Relaxed structures: SnSiGe2

In SnSiGe2, every Si atom was replaced by Hf, Ta or Pb. Each began in the structure of SnSiGe2, and the atoms and the lattice relaxed within its symmetry.

SnSiGe2 (P3m1), relaxed in HISS (our DFT code):
{"group": "P3m1", "cell": {"a": 4.099, "c": 20.16}, "sites": [["Ge", "1a", 0, 0, 0.3731], ["Ge", "1a", 0, 0, 0.885], ["Ge", "1b", "1/3", "2/3", 0.0396], ["Ge", "1b", "1/3", "2/3", 0.5286], ["Ge", "1c", "2/3", "1/3", 0.2184], ["Ge", "1c", "2/3", "1/3", 0.7074], ["Si", "1a", 0, 0, 0.0032], ["Si", "1a", 0, 0, 0.4921], ["Si", "1c", "2/3", "1/3", 0.3364], ["Sn", "1b", "1/3", "2/3", 0.1701], ["Sn", "1b", "1/3", "2/3", 0.6593], ["Sn", "1c", "2/3", "1/3", 0.8369]]}

SnSiGe2 (P3m1), relaxed in rev-vdW-DF2 (CP2K):
{"group": "P3m1", "cell": {"a": 4.187, "c": 20.584}, "sites": [["Ge", "1a", 0, 0, 0.3727], ["Ge", "1a", 0, 0, 0.8862], ["Ge", "1b", "1/3", "2/3", 0.0396], ["Ge", "1b", "1/3", "2/3", 0.5269], ["Ge", "1c", "2/3", "1/3", 0.2193], ["Ge", "1c", "2/3", "1/3", 0.7071], ["Si", "1a", 0, 0, 0.0039], ["Si", "1a", 0, 0, 0.4913], ["Si", "1c", "2/3", "1/3", 0.3369], ["Sn", "1b", "1/3", "2/3", 0.1706], ["Sn", "1b", "1/3", "2/3", 0.6582], ["Sn", "1c", "2/3", "1/3", 0.8372]]}

SnHfGe2 (P3m1), relaxed in PBEsol (our DFT code):
{"group": "P3m1", "cell": {"a": 4.317, "c": 20.9}, "sites": [["Ge", "1a", 0, 0, 0.3707], ["Ge", "1a", 0, 0, 0.8766], ["Ge", "1b", "1/3", "2/3", 0.0425], ["Ge", "1b", "1/3", "2/3", 0.5357], ["Ge", "1c", "2/3", "1/3", 0.2144], ["Ge", "1c", "2/3", "1/3", 0.7058], ["Hf", "1a", 0, 0, 0.0037], ["Hf", "1a", 0, 0, 0.4949], ["Hf", "1c", "2/3", "1/3", 0.3408], ["Sn", "1b", "1/3", "2/3", 0.17], ["Sn", "1b", "1/3", "2/3", 0.6626], ["Sn", "1c", "2/3", "1/3", 0.8323]]}

SnHfGe2 (P3m1), relaxed in HSE06 (our DFT code):
{"group": "P3m1", "cell": {"a": 4.337, "c": 21.181}, "sites": [["Ge", "1a", 0, 0, 0.3731], ["Ge", "1a", 0, 0, 0.8751], ["Ge", "1b", "1/3", "2/3", 0.0419], ["Ge", "1b", "1/3", "2/3", 0.5395], ["Ge", "1c", "2/3", "1/3", 0.211], ["Ge", "1c", "2/3", "1/3", 0.7069], ["Hf", "1a", 0, 0, 0.0018], ["Hf", "1a", 0, 0, 0.4978], ["Hf", "1c", "2/3", "1/3", 0.3373], ["Sn", "1b", "1/3", "2/3", 0.1679], ["Sn", "1b", "1/3", "2/3", 0.6653], ["Sn", "1c", "2/3", "1/3", 0.8323]]}

SnTaGe2 (P3m1), unstable to distortion according to a learned potential, relaxed in r2SCAN (our DFT code):
{"group": "P3m1", "cell": {"a": 4.323, "c": 17.566}, "sites": [["Ge", "1a", 0, 0, 0.3341], ["Ge", "1a", 0, 0, 0.9034], ["Ge", "1b", "1/3", "2/3", 0.0144], ["Ge", "1b", "1/3", "2/3", 0.4778], ["Ge", "1c", "2/3", "1/3", 0.2485], ["Ge", "1c", "2/3", "1/3", 0.6912], ["Sn", "1b", "1/3", "2/3", 0.1681], ["Sn", "1b", "1/3", "2/3", 0.6362], ["Sn", "1c", "2/3", "1/3", 0.8422], ["Ta", "1a", 0, 0, 0.0535], ["Ta", "1a", 0, 0, 0.4791], ["Ta", "1c", "2/3", "1/3", 0.4015]]}

SnTaGe2 (P3m1), unstable to distortion according to a learned potential, relaxed in PBEsol (our DFT code):
{"group": "P3m1", "cell": {"a": 4.291, "c": 17.366}, "sites": [["Ge", "1a", 0, 0, 0.3337], ["Ge", "1a", 0, 0, 0.9069], ["Ge", "1b", "1/3", "2/3", 0.0114], ["Ge", "1b", "1/3", "2/3", 0.4728], ["Ge", "1c", "2/3", "1/3", 0.2492], ["Ge", "1c", "2/3", "1/3", 0.6898], ["Sn", "1b", "1/3", "2/3", 0.1675], ["Sn", "1b", "1/3", "2/3", 0.6322], ["Sn", "1c", "2/3", "1/3", 0.8422], ["Ta", "1a", 0, 0, 0.0582], ["Ta", "1a", 0, 0, 0.4827], ["Ta", "1c", "2/3", "1/3", 0.4034]]}

SnTaGe2 (P3m1), unstable to distortion according to a learned potential, relaxed in HSE06 (our DFT code):
{"group": "P3m1", "cell": {"a": 4.318, "c": 17.483}, "sites": [["Ge", "1a", 0, 0, 0.334], ["Ge", "1a", 0, 0, 0.9041], ["Ge", "1b", "1/3", "2/3", 0.0132], ["Ge", "1b", "1/3", "2/3", 0.4757], ["Ge", "1c", "2/3", "1/3", 0.2486], ["Ge", "1c", "2/3", "1/3", 0.6907], ["Sn", "1b", "1/3", "2/3", 0.1681], ["Sn", "1b", "1/3", "2/3", 0.6352], ["Sn", "1c", "2/3", "1/3", 0.8426], ["Ta", "1a", 0, 0, 0.0551], ["Ta", "1a", 0, 0, 0.4803], ["Ta", "1c", "2/3", "1/3", 0.4023]]}

SnPbGe2 (P3m1), relaxed in r2SCAN (our DFT code):
{"group": "P3m1", "cell": {"a": 4.411, "c": 21.59}, "sites": [["Ge", "1a", 0, 0, 0.3758], ["Ge", "1a", 0, 0, 0.8715], ["Ge", "1b", "1/3", "2/3", 0.0423], ["Ge", "1b", "1/3", "2/3", 0.5464], ["Ge", "1c", "2/3", "1/3", 0.2048], ["Ge", "1c", "2/3", "1/3", 0.709], ["Pb", "1a", 0, 0, 0.5024], ["Pb", "1a", 0, 0, 0.9986], ["Pb", "1c", "2/3", "1/3", 0.332], ["Sn", "1b", "1/3", "2/3", 0.1654], ["Sn", "1b", "1/3", "2/3", 0.6694], ["Sn", "1c", "2/3", "1/3", 0.8324]]}

SnPbGe2 (P3m1), relaxed in PBEsol (our DFT code):
{"group": "P3m1", "cell": {"a": 4.401, "c": 21.532}, "sites": [["Ge", "1a", 0, 0, 0.3759], ["Ge", "1a", 0, 0, 0.8715], ["Ge", "1b", "1/3", "2/3", 0.0423], ["Ge", "1b", "1/3", "2/3", 0.5465], ["Ge", "1c", "2/3", "1/3", 0.2047], ["Ge", "1c", "2/3", "1/3", 0.7089], ["Pb", "1a", 0, 0, 0.5024], ["Pb", "1a", 0, 0, 0.9985], ["Pb", "1c", "2/3", "1/3", 0.3318], ["Sn", "1b", "1/3", "2/3", 0.1654], ["Sn", "1b", "1/3", "2/3", 0.6696], ["Sn", "1c", "2/3", "1/3", 0.8325]]}

SnPbGe2 (P3m1), relaxed in HISS (our DFT code):
{"group": "P3m1", "cell": {"a": 4.366, "c": 21.399}, "sites": [["Ge", "1a", 0, 0, 0.3758], ["Ge", "1a", 0, 0, 0.8721], ["Ge", "1b", "1/3", "2/3", 0.0423], ["Ge", "1b", "1/3", "2/3", 0.5458], ["Ge", "1c", "2/3", "1/3", 0.2053], ["Ge", "1c", "2/3", "1/3", 0.7088], ["Pb", "1a", 0, 0, 0.5021], ["Pb", "1a", 0, 0, 0.9987], ["Pb", "1c", "2/3", "1/3", 0.3322], ["Sn", "1b", "1/3", "2/3", 0.1656], ["Sn", "1b", "1/3", "2/3", 0.669], ["Sn", "1c", "2/3", "1/3", 0.8324]]}

SnPbGe2 (P3m1), relaxed in HSE06 (our DFT code):
{"group": "P3m1", "cell": {"a": 4.404, "c": 21.581}, "sites": [["Ge", "1a", 0, 0, 0.3758], ["Ge", "1a", 0, 0, 0.8719], ["Ge", "1b", "1/3", "2/3", 0.0422], ["Ge", "1b", "1/3", "2/3", 0.546], ["Ge", "1c", "2/3", "1/3", 0.2051], ["Ge", "1c", "2/3", "1/3", 0.7089], ["Pb", "1a", 0, 0, 0.5022], ["Pb", "1a", 0, 0, 0.9987], ["Pb", "1c", "2/3", "1/3", 0.3321], ["Sn", "1b", "1/3", "2/3", 0.1654], ["Sn", "1b", "1/3", "2/3", 0.6692], ["Sn", "1c", "2/3", "1/3", 0.8324]]}

SnPbGe2 (P3m1), relaxed in rev-vdW-DF2 (CP2K):
{"group": "P3m1", "cell": {"a": 4.499, "c": 22.035}, "sites": [["Ge", "1a", 0, 0, 0.376], ["Ge", "1a", 0, 0, 0.8713], ["Ge", "1b", "1/3", "2/3", 0.0424], ["Ge", "1b", "1/3", "2/3", 0.5468], ["Ge", "1c", "2/3", "1/3", 0.2046], ["Ge", "1c", "2/3", "1/3", 0.709], ["Pb", "1a", 0, 0, 0.5026], ["Pb", "1a", 0, 0, 0.9984], ["Pb", "1c", "2/3", "1/3", 0.3318], ["Sn", "1b", "1/3", "2/3", 0.1652], ["Sn", "1b", "1/3", "2/3", 0.6696], ["Sn", "1c", "2/3", "1/3", 0.8323]]}
